LuTaO4 (I41/amd)

This crystal was derived from LuVO4 (I41/amd) by replacing V by Ta.

How was it computed?
Structure relaxed by PBEsol in the program VASP. Also run on that structure: r2SCAN+rVV10 (VASP). Relaxed separately: the machine-learned potential PET-OMAD-S.

Computing times, on virtual CPUs of a shared server
Method | k-points | One run
PBEsol (VASP) | 5×5×5 | 4.2 min on 1 CPU
r2SCAN+rVV10 (VASP) | 5×5×5 | 9 min on 2 CPUs
PET-OMAD-S | n/a | under 1 s on 1 CPU
One run is the wall time to compute the 12-atom cell from scratch, at fixed geometry with those k-points, plus any analysis of its bands, orbitals and charges, which differs between methods.

PBEsol (VASP): With the Lu_3 pseudopotential, Lu's bonds to O and F come out up to about 1% shorter than in all-electron runs with the same functional, and volumes up to 4% smaller.

Where are the atoms?
The crystal is tetragonal (I41/amd). Its primitive cell in extended XYZ format, in Å:
12
Lattice="-3.5464 3.5464 3.2813 3.5464 -3.5464 3.2813 3.5464 3.5464 -3.2813" pbc="T T T"
O 4.944 0 0.432
O 3.546 2.148 -1.209
O 0 1.398 2.072
O 2.148 0 0.432
O 3.546 1.398 2.85
O 2.148 3.546 1.209
O 1.398 0 4.49
O 3.546 -1.398 2.85
Ta 0 0 3.281
Ta 3.546 0 1.641
Lu 0 3.546 1.641
Lu 0 0 0

Lu has 8 O at 2.19 to 2.50 Å; Ta has 4 O at 1.85 Å.

What does the calculation predict?
Property | Method and value
Band gap (eV) | PBEsol gives 4.23, r2SCAN+rVV10 gives 4.85
Formation energy (eV/atom) | PBEsol gives −3.231
Volume per atom (Å³) | PBEsol gives 13.76, PET-OMAD-S gives 14.20
Mean static permittivity | PBEsol gives 15.7
Bulk modulus (GPa) | PBEsol gives 150
Harmonic-mean electron mass (m_e) | PBEsol gives 0.539, r2SCAN+rVV10 gives 0.578
Harmonic-mean hole mass (m_e) | PBEsol gives 1.89, r2SCAN+rVV10 gives 1.48

In PBEsol the gap is direct; the valence edge is mainly O p.

What has been measured?
A sample of this composition has been made, with a cell that fits P2/c (Dias et al., 2016).

What is known of its stability?
At 0 K, PBEsol finds no imaginary vibration at the zone centre, though PET-OMAD-S finds it unstable, with imaginary vibration at the zone centre (down to 65i cm⁻¹).